Relaxed structures: VNbCN

In VNbCN, every N atom was replaced by B or O. Each began in the structure of VNbCN, and the atoms and the lattice relaxed within its symmetry.

VNbCN (P3m1), relaxed in AM05 (VASP):
{"group": "P3m1", "cell": {"a": 2.917, "c": 5.211}, "sites": [["C", "1a", 0, 0, 0.5155], ["N", "1a", 0, 0, 0.9863], ["Nb", "1b", "1/3", "2/3", 0.2542], ["V", "1c", "2/3", "1/3", 0.744]]}

VNbCB (P3m1), relaxed in AM05 (VASP):
{"group": "P3m1", "cell": {"a": 3.223, "c": 4.552}, "sites": [["B", "1a", 0, 0, 0.9465], ["C", "1a", 0, 0, 0.559], ["Nb", "1b", "1/3", "2/3", 0.2578], ["V", "1c", "2/3", "1/3", 0.7367]]}

VNbCB (P3m1), relaxed in r2SCAN (our DFT code):
{"group": "P3m1", "cell": {"a": 3.244, "c": 4.598}, "sites": [["B", "1a", 0, 0, 0.9443], ["C", "1a", 0, 0, 0.5627], ["Nb", "1b", "1/3", "2/3", 0.256], ["V", "1c", "2/3", "1/3", 0.737]]}

VNbCB (P3m1), relaxed in PBE (CP2K):
{"group": "P3m1", "cell": {"a": 3.262, "c": 4.606}, "sites": [["B", "1a", 0, 0, 0.9453], ["C", "1a", 0, 0, 0.5616], ["Nb", "1b", "1/3", "2/3", 0.2561], ["V", "1c", "2/3", "1/3", 0.7371]]}

VNbCO (P3m1), relaxed in AM05 (VASP):
{"group": "P3m1", "cell": {"a": 2.898, "c": 5.411}, "sites": [["C", "1a", 0, 0, 0.5156], ["Nb", "1b", "1/3", "2/3", 0.264], ["O", "1a", 0, 0, 0.9911], ["V", "1c", "2/3", "1/3", 0.7294]]}

VNbCO (P3m1), relaxed in r2SCAN (our DFT code):
{"group": "P3m1", "cell": {"a": 2.91, "c": 5.482}, "sites": [["C", "1a", 0, 0, 0.5162], ["Nb", "1b", "1/3", "2/3", 0.2635], ["O", "1a", 0, 0, 0.9896], ["V", "1c", "2/3", "1/3", 0.7306]]}

VNbCO (P3m1), relaxed in PBE (CP2K):
{"group": "P3m1", "cell": {"a": 2.939, "c": 5.497}, "sites": [["C", "1a", 0, 0, 0.5159], ["Nb", "1b", "1/3", "2/3", 0.2652], ["O", "1a", 0, 0, 0.9911], ["V", "1c", "2/3", "1/3", 0.7278]]}

VNbCB (P3m1), held on the lattice of VNbCN, relaxed in PBEsol (our DFT code):
{"group": "P3m1", "cell": {"a": 2.921, "c": 5.221}, "sites": [["B", "1a", 0, 0, 0.9745], ["C", "1a", 0, 0, 0.5285], ["Nb", "1b", "1/3", "2/3", 0.2594], ["V", "1c", "2/3", "1/3", 0.7375]]}

VNbCB (P3m1), held on the lattice of VNbCN, relaxed in AM05 (VASP):
{"group": "P3m1", "cell": {"a": 2.917, "c": 5.211}, "sites": [["B", "1a", 0, 0, 0.9745], ["C", "1a", 0, 0, 0.5283], ["Nb", "1b", "1/3", "2/3", 0.2598], ["V", "1c", "2/3", "1/3", 0.7374]]}

VNbCB (P3m1), held on the lattice of VNbCN, relaxed in r2SCAN (our DFT code):
{"group": "P3m1", "cell": {"a": 2.938, "c": 5.268}, "sites": [["B", "1a", 0, 0, 0.9738], ["C", "1a", 0, 0, 0.5297], ["Nb", "1b", "1/3", "2/3", 0.2576], ["V", "1c", "2/3", "1/3", 0.7389]]}

VNbCB (P3m1), held on the lattice of VNbCN, relaxed in PBE (CP2K):
{"group": "P3m1", "cell": {"a": 2.956, "c": 5.285}, "sites": [["B", "1a", 0, 0, 0.9752], ["C", "1a", 0, 0, 0.5281], ["Nb", "1b", "1/3", "2/3", 0.2581], ["V", "1c", "2/3", "1/3", 0.7385]]}
